Relaxed structures: MgCd2Hg2Te5

In MgCd2Hg2Te5, one Hg atom in 6 (site 1 of 2) was replaced by Zn, Ga or Au. All runs used one cell of 30 atoms, in which the atoms and the lattice relaxed.

MgCd2Hg2Te5 (Cm), relaxed in r2SCAN+D3(BJ)-ATM:
{"group": "Cm", "cell": {"a": 15.259, "b": 4.617, "c": 11.271, "beta": 119.6}, "sites": [["Cd", "2a", 0.1001, 0.5, 0.4022], ["Cd", "2a", 0.4994, 0.5, 0.9994], ["Hg", "2a", 0.2993, 0.5, 0.1978], ["Hg", "2a", 0.4008, 0, 0.6008], ["Mg", "2a", 0.199, 0, 0.7984], ["Te", "2a", 0.0014, 0, 0.2513], ["Te", "2a", 0.1035, 0.5, 0.655], ["Te", "2a", 0.1987, 0, 0.0453], ["Te", "2a", 0.3004, 0.5, 0.4494], ["Te", "2a", 0.3975, 0, 0.8505]]}

MgCd2Hg2Te5 (Cm), relaxed in PBE0:
{"group": "Cm", "cell": {"a": 15.324, "b": 4.63, "c": 11.319, "beta": 119.55}, "sites": [["Cd", "2a", 0.1001, 0.5, 0.402], ["Cd", "2a", 0.4995, 0.5, 0.9992], ["Hg", "2a", 0.2995, 0.5, 0.1984], ["Hg", "2a", 0.4007, 0, 0.6005], ["Mg", "2a", 0.1992, 0, 0.7989], ["Te", "2a", 0.0008, 0, 0.2508], ["Te", "2a", 0.1028, 0.5, 0.6545], ["Te", "2a", 0.1993, 0, 0.0464], ["Te", "2a", 0.3005, 0.5, 0.4496], ["Te", "2a", 0.3976, 0, 0.8497]]}

Zn substituting for Hg (site 1 of 2) in MgCd2Hg2Te5 (Cm), 1 in 6, relaxed in r2SCAN:
30
Lattice="-7.6317 6.9219 0.0059 7.6317 6.9219 -0.0059 5.5578 0 -9.8086" pbc="T T T"
Cd 13.147 6.907 -9.811
Cd 5.515 9.244 -9.806
Te 6.259 2.298 -8.333
Te 6.259 6.931 -8.333
Te 6.292 11.537 -8.334
Mg 9.018 6.907 -7.879
Mg 1.386 9.244 -7.873
Mg 1.419 4.615 -7.844
Te 2.076 2.29 -6.449
Te 2.076 6.939 -6.449
Te 2.021 11.537 -6.407
Hg 4.82 11.537 -5.893
Hg 4.864 2.322 -5.843
Hg 4.864 6.908 -5.843
Te -2.057 6.908 -4.391
Te 5.575 9.243 -4.397
Te 5.476 4.615 -4.277
Cd 0.751 2.33 -3.945
Cd 0.751 6.9 -3.945
Cd 0.669 11.537 -3.913
Te 9.008 6.93 -2.458
Te 1.376 9.221 -2.452
Te 1.538 4.615 -2.45
Zn 4.159 4.615 -1.959
Hg -3.46 6.956 -1.925
Hg 4.172 9.195 -1.931
Te -2.751 4.615 -0.465
Te 4.802 6.785 -0.534
Te -2.83 9.366 -0.528
Cd 0.05 4.615 -0.023

Zn substituting for Hg (site 1 of 2) in MgCd2Hg2Te5 (Cm), 1 in 6, relaxed in PBEsol:
30
Lattice="-7.5642 6.8617 0.0066 7.5642 6.8617 -0.0066 5.5098 0 -9.7243" pbc="T T T"
Te 6.19 2.276 -8.266
Te 6.19 6.872 -8.266
Te 6.223 11.436 -8.265
Mg 1.407 4.574 -7.775
Mg 8.939 6.846 -7.814
Mg 1.375 9.165 -7.807
Te 2.063 2.269 -6.374
Te 2.063 6.88 -6.374
Te 2.011 11.436 -6.334
Hg 4.825 2.3 -5.794
Hg 4.825 6.849 -5.794
Hg 4.785 11.436 -5.838
Te -2.037 6.849 -4.353
Te 5.527 9.162 -4.36
Te 5.434 4.574 -4.251
Cd 0.739 2.309 -3.901
Cd 0.739 6.84 -3.901
Cd 0.662 11.436 -3.871
Te 1.523 4.574 -2.428
Te 8.929 6.87 -2.434
Te 1.365 9.141 -2.427
Zn 4.126 4.574 -1.954
Hg -3.431 6.893 -1.911
Hg 4.134 9.118 -1.918
Te -2.72 4.574 -0.472
Te 4.764 6.728 -0.545
Te -2.8 9.282 -0.539
Cd 0.052 4.574 -0.025
Cd 7.52 6.846 -0.007
Cd -0.044 9.164 0

Zn substituting for Hg (site 1 of 2) in MgCd2Hg2Te5 (Cm), 1 in 6, relaxed in r2SCAN+D3(BJ)-ATM:
30
Lattice="-7.5939 6.8891 0.0062 7.5939 6.8891 -0.0062 5.5308 0 -9.7594" pbc="T T T"
Cd 13.081 6.875 -9.762
Cd 5.487 9.2 -9.756
Te 6.229 2.287 -8.291
Te 6.229 6.898 -8.291
Te 6.264 11.482 -8.292
Mg 1.413 4.593 -7.803
Mg 8.973 6.875 -7.84
Mg 1.379 9.2 -7.834
Te 2.067 2.278 -6.42
Te 2.067 6.907 -6.42
Te 2.007 11.482 -6.377
Hg 4.791 11.482 -5.866
Hg 4.842 2.31 -5.812
Hg 4.842 6.875 -5.812
Te -2.047 6.873 -4.368
Te 5.546 9.202 -4.374
Te 5.449 4.593 -4.254
Cd 0.747 2.319 -3.927
Cd 0.747 6.866 -3.927
Cd 0.667 11.482 -3.892
Te 1.531 4.593 -2.44
Te 8.963 6.899 -2.446
Te 1.369 9.176 -2.44
Zn 4.138 4.593 -1.949
Hg -3.443 6.924 -1.912
Hg 4.151 9.151 -1.918
Te -2.737 4.593 -0.46
Te 4.777 6.752 -0.531
Te -2.817 9.323 -0.524
Cd 0.051 4.593 -0.025

Zn substituting for Hg (site 1 of 2) in MgCd2Hg2Te5 (Cm), 1 in 6, relaxed in PBE0:
30
Lattice="-7.6292 6.9116 0.0031 7.6292 6.9116 -0.0031 5.5526 0 -9.8088" pbc="T T T"
Cd 13.143 6.898 -9.807
Cd 5.514 9.229 -9.804
Te 6.256 2.295 -8.327
Te 6.256 6.92 -8.327
Te 6.282 11.519 -8.326
Mg 9.016 6.897 -7.877
Mg 1.387 9.23 -7.874
Mg 1.412 4.608 -7.848
Te 2.075 2.289 -6.442
Te 2.075 6.926 -6.442
Te 2.033 11.519 -6.407
Hg 4.855 2.318 -5.851
Hg 4.855 6.898 -5.851
Hg 4.825 11.519 -5.886
Te -2.064 6.902 -4.395
Te 5.565 9.225 -4.398
Te 5.477 4.608 -4.295
Cd 0.742 2.323 -3.941
Cd 0.742 6.892 -3.941
Cd 0.67 11.519 -3.919
Te 1.38 0.006 -2.449
Te 1.525 4.608 -2.446
Te 1.38 9.21 -2.449
Zn 4.158 4.608 -1.962
Hg -3.462 6.941 -1.933
Hg 4.168 9.186 -1.936
Te -2.756 4.608 -0.471
Te 4.803 6.791 -0.533
Te -2.826 9.336 -0.53
Cd 0.044 4.608 -0.016

Zn substituting for Hg (site 1 of 2) in MgCd2Hg2Te5 (Cm), 1 in 6, relaxed in HSE06:
30
Lattice="-7.6351 6.9173 0.0033 7.6351 6.9173 -0.0033 5.557 0 -9.8164" pbc="T T T"
Cd 13.154 6.904 -9.814
Cd 5.519 9.237 -9.811
Te 6.262 2.297 -8.332
Te 6.262 6.926 -8.332
Te 6.288 11.529 -8.331
Mg 1.414 4.612 -7.854
Mg 9.023 6.903 -7.883
Mg 1.388 9.238 -7.879
Te 2.076 2.291 -6.449
Te 2.076 6.932 -6.449
Te 2.036 11.529 -6.414
Hg 4.859 2.319 -5.856
Hg 4.859 6.904 -5.856
Hg 4.829 11.529 -5.89
Te -2.066 6.908 -4.398
Te 5.569 9.232 -4.402
Te 5.481 4.612 -4.298
Cd 0.742 2.325 -3.945
Cd 0.742 6.898 -3.945
Cd 0.671 11.529 -3.923
Te 1.381 0.006 -2.452
Te 1.381 9.217 -2.452
Te 1.525 4.612 -2.449
Zn 4.161 4.612 -1.963
Hg -3.464 6.946 -1.934
Hg 4.171 9.194 -1.937
Te -2.758 4.612 -0.471
Te 4.807 6.797 -0.532
Te -2.828 9.344 -0.529
Cd 0.044 4.612 -0.015

Ga substituting for Hg (site 1 of 2) in MgCd2Hg2Te5 (Cm), 1 in 6, relaxed in r2SCAN:
30
Lattice="-7.6159 7.0311 0.0067 7.6159 7.0311 -0.0067 5.5475 0 -9.8012" pbc="T T T"
Cd 5.625 4.687 -9.779
Cd 5.537 9.387 -9.796
Cd 5.537 14.05 -9.796
Te 6.266 11.718 -8.355
Te 6.255 2.328 -8.339
Te 6.255 7.047 -8.339
Mg 9.005 7.017 -7.853
Mg 1.404 4.687 -7.822
Mg 1.389 9.389 -7.846
Te 2.055 2.33 -6.457
Te 2.055 7.045 -6.457
Te 1.996 11.718 -6.414
Hg 4.812 11.718 -5.887
Hg 4.846 2.299 -5.834
Hg 4.846 7.075 -5.834
Te -2.058 6.997 -4.395
Te 5.558 9.409 -4.402
Te 5.43 4.687 -4.316
Cd 0.752 2.338 -3.944
Cd 0.752 7.037 -3.944
Cd 0.654 11.718 -3.903
Te 1.521 4.687 -2.469
Te 8.98 7.03 -2.483
Te 1.364 9.376 -2.476
Ga 4.187 4.687 -1.898
Hg -3.45 6.987 -1.905
Hg 4.166 9.419 -1.912
Te 4.793 6.967 -0.548
Te -2.823 9.439 -0.541
Te -2.721 4.687 -0.43

Ga substituting for Hg (site 1 of 2) in MgCd2Hg2Te5 (Cm), 1 in 6, relaxed in PBEsol:
30
Lattice="-7.5822 6.9168 0.002 7.5822 6.9168 -0.002 5.517 0 -9.7417" pbc="T T T"
Cd 5.572 4.611 -9.739
Cd 5.504 9.237 -9.732
Cd 5.504 13.819 -9.732
Te 6.202 2.297 -8.283
Te 6.202 6.925 -8.283
Te 6.224 11.528 -8.286
Mg 1.391 4.611 -7.792
Mg 8.944 6.892 -7.801
Mg 1.362 9.247 -7.799
Te 2.052 2.29 -6.403
Te 2.052 6.933 -6.403
Te 2 11.528 -6.337
Hg 4.815 2.276 -5.803
Hg 4.815 6.946 -5.803
Hg 4.787 11.528 -5.844
Te -2.032 6.893 -4.371
Te 5.55 9.246 -4.373
Te 5.445 4.611 -4.286
Cd 0.747 2.3 -3.925
Cd 0.747 6.922 -3.925
Cd 0.668 11.528 -3.86
Te 1.499 4.611 -2.452
Te 8.946 6.924 -2.441
Te 1.364 9.215 -2.439
Ga 4.152 4.611 -1.917
Hg -3.445 6.891 -1.942
Hg 4.138 9.248 -1.944
Te -2.717 4.611 -0.459
Te 4.785 6.844 -0.53
Te -2.797 9.295 -0.528

Ga substituting for Hg (site 1 of 2) in MgCd2Hg2Te5 (Cm), 1 in 6, relaxed in r2SCAN+D3(BJ)-ATM:
30
Lattice="-7.5758 7.0049 0.0079 7.5758 7.0049 -0.0079 5.5199 0 -9.7432" pbc="T T T"
Cd 5.602 4.67 -9.72
Cd 5.508 9.351 -9.736
Cd 5.508 13.999 -9.736
Te 6.223 2.319 -8.288
Te 6.223 7.021 -8.288
Te 6.235 11.675 -8.307
Mg 1.398 4.67 -7.773
Mg 8.959 6.991 -7.809
Mg 1.383 9.354 -7.801
Te 2.046 2.32 -6.425
Te 2.046 7.02 -6.425
Te 1.982 11.675 -6.38
Hg 4.782 11.675 -5.853
Hg 4.822 2.289 -5.794
Hg 4.822 7.051 -5.794
Te -2.046 6.968 -4.367
Te 5.53 9.377 -4.375
Te 5.402 4.67 -4.293
Cd 0.751 2.33 -3.922
Cd 0.751 7.01 -3.922
Cd 0.652 11.675 -3.879
Te 1.515 4.67 -2.457
Te 8.933 7.004 -2.471
Te 1.357 9.341 -2.463
Ga 4.166 4.67 -1.889
Hg -3.431 6.96 -1.888
Hg 4.144 9.384 -1.895
Te 4.766 6.939 -0.549
Te -2.809 9.406 -0.541
Te -2.704 4.67 -0.424

Ga substituting for Hg (site 1 of 2) in MgCd2Hg2Te5 (Cm), 1 in 6, relaxed in HSE06:
30
Lattice="-7.6277 6.9976 0.0111 7.6277 6.9976 -0.0111 5.5616 0 -9.8536" pbc="T T T"
Cd 5.622 4.665 -9.841
Te 6.274 2.321 -8.385
Te 6.274 7.009 -8.385
Te 6.277 11.663 -8.388
Mg 1.407 4.665 -7.866
Mg 9.024 6.989 -7.889
Mg 1.396 9.338 -7.878
Te 2.073 2.325 -6.475
Te 2.073 7.006 -6.475
Te 2.026 11.663 -6.444
Hg 4.873 2.304 -5.885
Hg 4.873 7.026 -5.885
Hg 4.84 11.663 -5.915
Te -2.068 6.974 -4.412
Te 5.56 9.354 -4.423
Te 5.437 4.665 -4.329
Cd 0.749 2.33 -3.971
Cd 0.749 7 -3.971
Cd 0.66 11.663 -3.945
Te 1.514 4.665 -2.472
Te 8.995 6.995 -2.496
Te 1.367 9.333 -2.485
Hg 4.162 9.373 -1.952
Ga 4.188 4.665 -1.905
Hg -3.466 6.955 -1.941
Te 4.802 6.947 -0.532
Te -2.826 9.381 -0.521
Te -2.743 4.665 -0.434
Cd -0.006 9.342 0
Cd -0.006 13.983 0

Au substituting for Hg (site 1 of 2) in MgCd2Hg2Te5 (Cm), 1 in 6, relaxed in r2SCAN:
30
Lattice="-7.6434 6.9067 -0.0043 7.6434 6.9067 0.0043 5.5534 0 -9.8321" pbc="T T T"
Te 6.282 2.309 -8.37
Te 6.282 6.9 -8.37
Te 6.289 11.511 -8.362
Mg 1.401 4.604 -7.854
Mg 9.039 6.909 -7.869
Mg 1.396 9.207 -7.873
Te 2.071 2.3 -6.432
Te 2.071 6.909 -6.432
Te 2.047 11.511 -6.432
Hg 4.882 2.366 -5.895
Hg 4.882 6.843 -5.895
Hg 4.846 11.511 -5.908
Te -2.101 6.919 -4.423
Te 5.543 9.197 -4.419
Te 5.499 4.604 -4.302
Cd 0.666 11.511 -3.955
Cd 0.703 2.335 -3.941
Cd 0.703 6.874 -3.941
Te 1.47 4.604 -2.463
Te 9.022 6.912 -2.465
Te 1.379 9.204 -2.469
Au 4.161 4.604 -1.919
Hg -3.465 6.96 -1.932
Hg 4.179 9.155 -1.927
Te -2.789 4.604 -0.472
Te 4.838 6.822 -0.483
Te -2.805 9.294 -0.488
Cd 0.015 4.604 -0.052
Cd 7.615 6.908 -0.002
Cd -0.028 9.208 -0.006

Au substituting for Hg (site 1 of 2) in MgCd2Hg2Te5 (Cm), 1 in 6, relaxed in PBEsol:
30
Lattice="-7.5779 6.8557 -0.0003 7.5779 6.8557 0.0003 5.5109 0 -9.7298" pbc="T T T"
Te 6.221 2.292 -8.287
Te 6.221 6.848 -8.287
Te 6.224 11.426 -8.285
Mg 1.391 4.57 -7.764
Mg 8.971 6.861 -7.796
Mg 1.393 9.136 -7.796
Te 2.041 11.426 -6.352
Te 2.066 2.282 -6.342
Te 2.066 6.859 -6.342
Hg 4.849 2.342 -5.829
Hg 4.849 6.799 -5.829
Hg 4.813 11.426 -5.849
Te -2.078 6.865 -4.376
Te 5.5 9.132 -4.375
Te 5.459 4.57 -4.26
Cd 0.692 2.315 -3.887
Cd 0.692 6.826 -3.887
Cd 0.661 11.426 -3.907
Te 1.46 4.57 -2.434
Te 8.948 6.86 -2.442
Te 1.37 9.137 -2.442
Au 4.117 4.57 -1.915
Hg -3.436 6.902 -1.91
Hg 4.142 9.095 -1.909
Te -2.761 4.57 -0.474
Te 4.801 6.769 -0.506
Te -2.777 9.228 -0.506
Cd 0.011 4.57 -0.049
Cd 7.546 6.86 -0.008
Cd -0.032 9.137 -0.009

Au substituting for Hg (site 1 of 2) in MgCd2Hg2Te5 (Cm), 1 in 6, relaxed in r2SCAN+D3(BJ)-ATM:
30
Lattice="-7.6062 6.8739 -0.0044 7.6062 6.8739 0.0044 5.5262 0 -9.7848" pbc="T T T"
Te 6.254 2.298 -8.33
Te 6.254 6.867 -8.33
Te 6.261 11.456 -8.322
Mg 1.395 4.583 -7.814
Mg 8.996 6.877 -7.83
Mg 1.389 9.162 -7.834
Te 2.062 2.289 -6.402
Te 2.062 6.876 -6.402
Te 2.036 11.456 -6.404
Hg 4.859 2.356 -5.868
Hg 4.859 6.809 -5.868
Hg 4.821 11.456 -5.881
Te -2.092 6.886 -4.403
Te 5.514 9.153 -4.398
Te 5.473 4.583 -4.28
Cd 0.698 2.323 -3.923
Cd 0.698 6.842 -3.923
Cd 0.664 11.456 -3.937
Te 1.46 4.583 -2.453
Te 8.978 6.879 -2.454
Te 1.372 9.16 -2.458
Au 4.138 4.583 -1.907
Hg -3.448 6.928 -1.921
Hg 4.159 9.111 -1.917
Te -2.777 4.583 -0.468
Te 4.815 6.79 -0.477
Te -2.792 9.249 -0.482
Cd 0.013 4.583 -0.052
Cd 7.579 6.875 -0.002
Cd -0.027 9.164 -0.006

Au substituting for Hg (site 1 of 2) in MgCd2Hg2Te5 (Cm), 1 in 6, relaxed in HSE06:
30
Lattice="-7.6431 6.8978 -0.0123 7.6431 6.8978 0.0123 5.5427 0 -9.8452" pbc="T T T"
Cd 13.158 6.898 -9.832
Cd 5.515 9.197 -9.844
Te 6.272 2.306 -8.369
Te 6.272 6.891 -8.369
Te 6.274 11.496 -8.359
Mg 1.39 4.599 -7.874
Mg 9.032 6.899 -7.881
Mg 1.389 9.196 -7.893
Te 2.066 2.297 -6.446
Te 2.066 6.901 -6.446
Te 2.046 11.496 -6.441
Hg 4.865 2.354 -5.901
Hg 4.865 6.844 -5.901
Hg 4.837 11.496 -5.906
Te -2.106 6.91 -4.43
Te 5.537 9.185 -4.418
Te 5.495 4.599 -4.324
Cd 0.663 11.496 -3.96
Cd 0.7 2.329 -3.949
Cd 0.7 6.868 -3.949
Te 1.47 4.599 -2.469
Te 9.023 6.903 -2.454
Te 1.38 9.192 -2.467
Au 4.165 4.599 -1.931
Hg -3.471 6.946 -1.939
Hg 4.172 9.149 -1.927
Te -2.785 4.599 -0.48
Te 4.837 6.818 -0.486
Te -2.806 9.277 -0.499
Cd 0.024 4.599 -0.047
